Relaxed structures: Mn3AgN

In Mn3AgN, every Mn atom was replaced by Cr, Ni, Cu or Cd. Each began in the structure of Mn3AgN, and the atoms and the lattice relaxed within its symmetry.

Mn3AgN (P-4m2), spin-polarized, relaxed in PBEsol (VASP):
{"group": "P-4m2", "cell": {"a": 3.911, "c": 3.789}, "sites": [["Ag", "1a", 0, 0, 0], ["Mn", "1b", 0.5, 0.5, 0], ["Mn", "2g", 0, 0.5, 0.5185], ["N", "1c", 0.5, 0.5, 0.5]]}

Cu3AgN (Pm-3m), relaxed in PBEsol (VASP):
{"group": "Pm-3m", "cell": {"a": 3.887}, "sites": [["Ag", "1a", 0, 0, 0], ["Cu", "3c", 0, 0.5, 0.5], ["N", "1b", 0.5, 0.5, 0.5]]}

Ni3AgN (P4/mmm), held on the lattice of Mn3AgN, relaxed in PBEsol (VASP):
{"group": "P4/mmm", "cell": {"a": 3.91, "c": 3.79}, "sites": [["Ag", "1a", 0, 0, 0], ["N", "1d", 0.5, 0.5, 0.5], ["Ni", "1c", 0.5, 0.5, 0], ["Ni", "2e", 0, 0.5, 0.5]]}
